CoPtPdRu (Pmmm)

This crystal was modelled from FePtPdNi (Pmmm; itself made from Ni3Fe by substitution) by replacing Fe by Co, then replacing Ni by Ru.

How was it computed?
We optimised the atoms and lattice with plane-wave PBE in our DFT code, keeping the symmetry. We then ran all-electron LDA (VWN) (FLEUR) on the result. For comparison we relaxed it with the machine-learned potential PET-OMat-S.

Computing times, on virtual CPUs of a shared Intel Xeon (Granite Rapids) server
Method | k-points | One run
PBE (our DFT code) | 10×10×10 | 2.1 min on 2 CPUs
LDA (VWN) (FLEUR) | 10×10×10 | not given
PET-OMat-S | n/a | under 1 s on 1 CPU
One run is the wall time to compute the 4-atom cell from scratch, at fixed geometry with those k-points, plus any analysis of its bands, orbitals and charges, which differs between methods.

The density of states is a broadened average over interpolated bands, and can be 20% or more from the value at the Fermi level itself. The Fermi velocity is from interpolated bands, which at times puts it 10 to 20% too low. Bulk CoPtPdRu was computed with parallel spins. At its relaxed geometry under PBE, the lower of two antiparallel starts ends within 15 meV per magnetic atom, so the true order is left open.

Where are the atoms?
The crystal is orthorhombic (Pmmm). Its primitive cell in POSCAR format:
CoPtPdRu
1.0
3.8083 0 0
0 3.9036 0
0 0 3.7964
Co Ru Pd Pt
1 1 1 1
Direct
0 0 0
0.5 0 0.5
0 0.5 0.5
0.5 0.5 0

What does the calculation predict?
Property | PBE | PET-OMat-S | LDA (VWN)
Formation energy (eV/atom) | 0.148 | 0.140 | n/a
Spin moment per atom (μB) | 0.83 | n/a | 0.64
Volume per atom (Å³) | 14.11 | 14.02 | n/a
Bulk modulus (GPa) | n/a | 204 | n/a
Density of states at E_F (states/eV per atom) | 1.45 | n/a | 1.64
Mean Fermi velocity (10⁵ m/s) | 3.0 | n/a | 2.9

It has no band gap in PBE, and the states at the Fermi level are mainly Ru d and Co d.

What is known of its stability?
At 0 K, PET-OMat-S finds no imaginary vibration in a supercell of 32 atoms. In PBE it is unstable against its elements.